Relaxed structures: MgS

Films of MgS with (11-20) faces were cut to different thicknesses. Each has the bulk's composition, and bare surfaces. The in-plane lattice was held at the bulk's, and all atoms relaxed.

The (11-20) surface of MgS (P63mc), 6.0 Å film, relaxed in HSE06 (VASP):
12
Lattice="6.4476 0 0 0 6.976 0 0 0 17.027" pbc="T T F"
S 4.042 1.265 6.422
S 0.818 5.711 6.422
Mg 6.339 0.875 6.791
Mg 3.115 6.101 6.791
S 0.862 2.281 8.513
Mg 3.361 2.325 8.513
Mg 0.137 4.651 8.513
S 4.086 4.695 8.513
Mg 6.339 0.875 10.236
Mg 3.115 6.101 10.236
S 4.042 1.265 10.604
S 0.818 5.711 10.604

The (11-20) surface of MgS (P63mc), 6.0 Å film, relaxed in PBEsol (VASP):
12
Lattice="6.4185 0 0 0 6.9728 0 0 0 17.027" pbc="T T F"
S 4.015 1.28 6.406
S 0.806 5.693 6.406
Mg 6.31 0.866 6.796
Mg 3.101 6.106 6.796
S 0.863 2.28 8.513
Mg 3.36 2.32 8.513
Mg 0.15 4.653 8.513
S 4.072 4.693 8.513
Mg 6.31 0.866 10.231
Mg 3.101 6.106 10.231
S 4.015 1.28 10.621
S 0.806 5.693 10.621

The (11-20) surface of MgS (P63mc), 6.0 Å film, relaxed in r2SCAN (VASP):
12
Lattice="6.4461 0 0 0 6.9657 0 0 0 17.027" pbc="T T F"
S 4.04 1.264 6.423
S 0.817 5.702 6.423
Mg 6.34 0.879 6.785
Mg 3.117 6.086 6.785
S 0.862 2.279 8.513
Mg 3.357 2.322 8.513
Mg 0.134 4.644 8.513
S 4.085 4.687 8.513
Mg 6.34 0.879 10.242
Mg 3.117 6.086 10.242
S 4.04 1.264 10.604
S 0.817 5.702 10.604

The (11-20) surface of MgS (P63mc), 10.1 Å film, relaxed in HSE06 (VASP):
20
Lattice="6.4476 0 0 0 6.976 0 0 0 21.054" pbc="T T F"
S 4.012 1.254 6.412
S 0.788 5.722 6.412
Mg 6.289 0.857 6.855
Mg 3.065 6.119 6.855
S 0.841 2.302 8.51
Mg 3.315 2.334 8.454
Mg 0.091 4.642 8.454
S 4.065 4.674 8.51
Mg 0.074 1.153 10.527
S 4.055 1.186 10.527
S 0.831 5.79 10.527
Mg 3.298 5.823 10.527
S 0.841 2.302 12.544
S 4.065 4.674 12.544
Mg 3.315 2.334 12.6
Mg 0.091 4.642 12.6
Mg 6.289 0.857 14.199
Mg 3.065 6.119 14.199
S 4.012 1.254 14.642
S 0.788 5.722 14.642

The (11-20) surface of MgS (P63mc), 10.1 Å film, relaxed in PBEsol (VASP):
20
Lattice="6.4185 0 0 0 6.9728 0 0 0 21.054" pbc="T T F"
S 3.983 1.27 6.394
S 0.774 5.702 6.394
Mg 6.254 0.844 6.865
Mg 3.045 6.129 6.865
S 0.84 2.3 8.511
Mg 3.31 2.332 8.453
Mg 0.101 4.641 8.453
S 4.049 4.673 8.511
Mg 0.083 1.152 10.527
S 4.038 1.187 10.527
S 0.828 5.785 10.527
Mg 3.293 5.82 10.527
S 0.84 2.3 12.543
S 4.049 4.673 12.543
Mg 3.31 2.332 12.601
Mg 0.101 4.641 12.601
Mg 6.254 0.844 14.189
Mg 3.045 6.129 14.189
S 3.983 1.27 14.66
S 0.774 5.702 14.66

The (11-20) surface of MgS (P63mc), 10.1 Å film, relaxed in r2SCAN (VASP):
20
Lattice="6.4461 0 0 0 6.9657 0 0 0 21.054" pbc="T T F"
S 4.011 1.254 6.414
S 0.788 5.712 6.414
Mg 6.291 0.862 6.85
Mg 3.068 6.104 6.85
S 0.842 2.299 8.513
Mg 3.312 2.331 8.456
Mg 0.089 4.635 8.456
S 4.065 4.667 8.513
Mg 0.072 1.151 10.527
S 4.054 1.186 10.527
S 0.83 5.78 10.527
Mg 3.295 5.815 10.527
S 0.842 2.299 12.541
S 4.065 4.667 12.541
Mg 3.312 2.331 12.598
Mg 0.089 4.635 12.598
Mg 6.291 0.862 14.204
Mg 3.068 6.104 14.204
S 4.011 1.254 14.64
S 0.788 5.712 14.64

The (11-20) surface of MgS (P63mc), 14.1 Å film, relaxed in HSE06 (VASP):
28
Lattice="6.4476 0 0 0 6.976 0 0 0 25.081" pbc="T T F"
S 3.996 1.253 6.408
S 0.772 5.723 6.408
Mg 6.27 0.856 6.864
Mg 3.047 6.12 6.864
Mg 3.293 2.338 8.443
Mg 0.07 4.638 8.443
S 0.822 2.301 8.521
S 4.046 4.675 8.521
Mg 0.059 1.156 10.549
S 4.046 1.175 10.506
S 0.822 5.801 10.506
Mg 3.282 5.82 10.549
S 0.837 2.328 12.54
Mg 3.295 2.32 12.54
S 4.061 4.648 12.54
Mg 0.071 4.656 12.54
Mg 0.059 1.156 14.532
Mg 3.282 5.82 14.532
S 4.046 1.175 14.575
S 0.822 5.801 14.575
S 0.822 2.301 16.56
Mg 3.293 2.338 16.638
Mg 0.07 4.638 16.638
S 4.046 4.675 16.56
Mg 6.27 0.856 18.217
Mg 3.047 6.12 18.217
S 3.996 1.253 18.673
S 0.772 5.723 18.673

The (11-20) surface of MgS (P63mc), 14.1 Å film, relaxed in PBEsol (VASP):
28
Lattice="6.4185 0 0 0 6.9728 0 0 0 25.081" pbc="T T F"
S 3.964 1.269 6.39
S 0.755 5.704 6.39
Mg 6.233 0.842 6.875
Mg 3.024 6.131 6.875
Mg 3.287 2.337 8.441
Mg 0.078 4.636 8.441
S 0.819 2.298 8.522
S 4.028 4.675 8.522
S 4.027 1.176 10.503
S 0.818 5.796 10.503
Mg 0.066 1.155 10.55
Mg 3.276 5.818 10.55
S 0.835 2.328 12.54
Mg 3.29 2.318 12.54
S 4.044 4.645 12.54
Mg 0.08 4.655 12.54
Mg 0.066 1.155 14.531
Mg 3.276 5.818 14.531
S 4.027 1.176 14.578
S 0.818 5.796 14.578
S 0.819 2.298 16.559
Mg 3.287 2.337 16.64
Mg 0.078 4.636 16.64
S 4.028 4.675 16.559
Mg 6.233 0.842 18.206
Mg 3.024 6.131 18.206
S 3.964 1.269 18.691
S 0.755 5.704 18.691

The (11-20) surface of MgS (P63mc), 14.1 Å film, relaxed in r2SCAN (VASP):
28
Lattice="6.4461 0 0 0 6.9657 0 0 0 25.081" pbc="T T F"
S 3.996 1.253 6.41
S 0.773 5.713 6.41
Mg 6.274 0.86 6.858
Mg 3.051 6.106 6.858
Mg 3.292 2.334 8.446
Mg 0.069 4.631 8.446
S 0.823 2.298 8.523
S 4.046 4.668 8.523
Mg 0.055 1.154 10.55
S 4.043 1.175 10.507
S 0.82 5.791 10.507
Mg 3.278 5.812 10.55
S 0.836 2.323 12.54
Mg 3.292 2.318 12.54
Mg 0.069 4.648 12.54
S 4.059 4.643 12.54
Mg 0.055 1.154 14.531
Mg 3.278 5.812 14.531
S 4.043 1.175 14.574
S 0.82 5.791 14.574
S 0.823 2.298 16.558
Mg 3.292 2.334 16.635
Mg 0.069 4.631 16.635
S 4.046 4.668 16.558
Mg 6.274 0.86 18.223
Mg 3.051 6.106 18.223
S 3.996 1.253 18.671
S 0.773 5.713 18.671

The (11-20) surface of MgS (P63mc), 18.1 Å film, relaxed in HSE06 (VASP):
36
Lattice="6.4476 0 0 0 6.976 0 0 0 29.108" pbc="T T F"
S 3.986 1.253 6.407
S 0.762 5.723 6.407
Mg 6.261 0.855 6.865
Mg 3.037 6.121 6.865
Mg 3.283 2.338 8.44
Mg 0.059 4.638 8.44
S 0.812 2.301 8.523
S 4.036 4.675 8.523
S 4.036 1.175 10.501
S 0.812 5.801 10.501
Mg 0.049 1.157 10.554
Mg 3.273 5.819 10.554
S 0.825 2.327 12.549
Mg 3.282 2.322 12.53
S 4.048 4.649 12.549
Mg 0.058 4.654 12.53
Mg 0.052 1.161 14.554
S 4.044 1.164 14.554
S 0.82 5.812 14.554
Mg 3.276 5.815 14.554
S 0.825 2.327 16.559
Mg 3.282 2.322 16.578
S 4.048 4.649 16.559
Mg 0.058 4.654 16.578
Mg 0.049 1.157 18.554
S 4.036 1.175 18.607
S 0.812 5.801 18.607
Mg 3.273 5.819 18.554
S 0.812 2.301 20.585
S 4.036 4.675 20.585
Mg 3.283 2.338 20.668
Mg 0.059 4.638 20.668
Mg 6.261 0.855 22.243
Mg 3.037 6.121 22.243
S 3.986 1.253 22.701
S 0.762 5.723 22.701

The (11-20) surface of MgS (P63mc), 18.1 Å film, relaxed in PBEsol (VASP):
36
Lattice="6.4185 0 0 0 6.9728 0 0 0 29.108" pbc="T T F"
S 3.954 1.269 6.388
S 0.745 5.704 6.388
Mg 6.222 0.841 6.878
Mg 3.013 6.131 6.878
Mg 3.276 2.338 8.438
Mg 0.066 4.635 8.438
S 0.808 2.298 8.525
S 4.017 4.675 8.525
S 4.016 1.176 10.497
S 0.807 5.797 10.497
Mg 0.056 1.156 10.555
Mg 3.265 5.817 10.555
S 0.821 2.326 12.549
Mg 3.275 2.321 12.529
S 4.03 4.647 12.549
Mg 0.066 4.652 12.529
Mg 0.059 1.16 14.554
S 4.025 1.165 14.554
S 0.816 5.808 14.554
Mg 3.268 5.813 14.554
S 0.821 2.326 16.559
Mg 3.275 2.321 16.579
S 4.03 4.647 16.559
Mg 0.066 4.652 16.579
Mg 0.056 1.156 18.553
S 4.016 1.176 18.611
S 0.807 5.797 18.611
Mg 3.265 5.817 18.553
S 0.808 2.298 20.583
S 4.017 4.675 20.583
Mg 3.276 2.338 20.67
Mg 0.066 4.635 20.67
Mg 6.222 0.841 22.23
Mg 3.013 6.131 22.23
S 3.954 1.269 22.72
S 0.745 5.704 22.72

The (11-20) surface of MgS (P63mc), 18.1 Å film, relaxed in r2SCAN (VASP):
36
Lattice="6.4461 0 0 0 6.9657 0 0 0 29.108" pbc="T T F"
S 3.989 1.253 6.411
S 0.766 5.713 6.411
Mg 6.267 0.86 6.861
Mg 3.044 6.106 6.861
Mg 3.282 2.335 8.445
Mg 0.059 4.631 8.445
S 0.814 2.298 8.528
S 4.037 4.668 8.528
S 4.034 1.174 10.505
S 0.81 5.792 10.505
Mg 0.045 1.155 10.556
Mg 3.269 5.811 10.556
S 0.823 2.323 12.55
Mg 3.278 2.319 12.532
Mg 0.055 4.646 12.532
S 4.046 4.643 12.55
Mg 0.049 1.159 14.554
S 4.042 1.163 14.554
S 0.819 5.802 14.554
Mg 3.272 5.807 14.554
S 0.823 2.323 16.558
Mg 3.278 2.319 16.576
Mg 0.055 4.646 16.576
S 4.046 4.643 16.558
Mg 0.045 1.155 18.552
S 4.034 1.174 18.603
S 0.81 5.792 18.603
Mg 3.269 5.811 18.552
S 0.814 2.298 20.58
S 4.037 4.668 20.58
Mg 3.282 2.335 20.663
Mg 0.059 4.631 20.663
Mg 6.267 0.86 22.247
Mg 3.044 6.106 22.247
S 3.989 1.253 22.697
S 0.766 5.713 22.697
